Orthorhombic Mn2Ir5Rh5 from first principles

This crystal was built from MnRh5 (Cmmm) by making a 1 + 1 superlattice of Rh and Ir (100) planes.

GPAW relaxed the cell in PBEsol, with GPAW's PBE PAW data sets, plane waves to 550 eV, Gaussian smearing of 0.1 eV. A copy was also relaxed with the machine-learned potential MACE-MPA-0.

Computing times, on virtual CPUs of a shared Intel Xeon server
Method | k-points | One run
PBEsol (GPAW) | 8×8×3 | 7.8 min on 8 CPUs
r2SCAN (VASP) | 8×8×3 | not given
MACE-MPA-0 | n/a | under 1 s on 1 CPU
PBEsol+DMFT (w2dynamics) | 10×10×4 | not given
One run is the wall time to compute the 12-atom cell from scratch, at fixed geometry with those k-points, plus any analysis of its bands, orbitals and charges, which differs between methods. DMFT's k-points and times are for primitive cells, which can have fewer atoms, and one run covers its bands and all the iterations of its loop.

The formation energy's elemental references include antiferromagnetic fcc Mn. The density of states is a broadened average over interpolated bands, and can be 20% or more from the value at the Fermi level itself. The spins were started parallel, and another order may lie lower.

Property | Method and value
Formation energy (eV/atom) | PBEsol gives −0.085, MACE-MPA-0 gives −0.106
Spin moment per atom (μB) | PBEsol gives 0.31
Volume per atom (Å³) | PBEsol gives 13.47, MACE-MPA-0 gives 14.09
Bulk modulus (GPa) | MACE-MPA-0 gives 282
Density of states within 0.4 eV of E_F (states/eV per atom) | PBEsol gives 1.03

It has no band gap in PBEsol, and the states at the Fermi level are mainly Rh d and Ir d. Dynamical mean-field theory (PBEsol+DMFT in w2dynamics; U = 6 eV and J = 0.76 eV on Mn d; U = 4.5 eV and J = 0.67 eV on Rh d) describes the paramagnet at 600 K. Such results depend on U and J. The paramagnet is a metal whose carriers scatter off the localised d electrons of Mn, so no mass enhancement is given. It has unscreened d moments of up to 2.7 μB.

At 0 K, MACE-MPA-0 finds no imaginary vibration in a supercell of 48 atoms.

Orthorhombic, Pmmm (No. 47), with a = 3.779 Å, b = 3.787 Å, c = 11.298 Å
Mn 1a (0, 0, 0), 1g (0, 1/2, 1/2)
Ir 1d (1/2, 0, 1/2), 2q (0, 0, 0.3355), 2s (1/2, 0, 0.1651)
Rh 1f (1/2, 1/2, 0), 2r (0, 1/2, 0.1641), 2t (1/2, 1/2, 0.3356)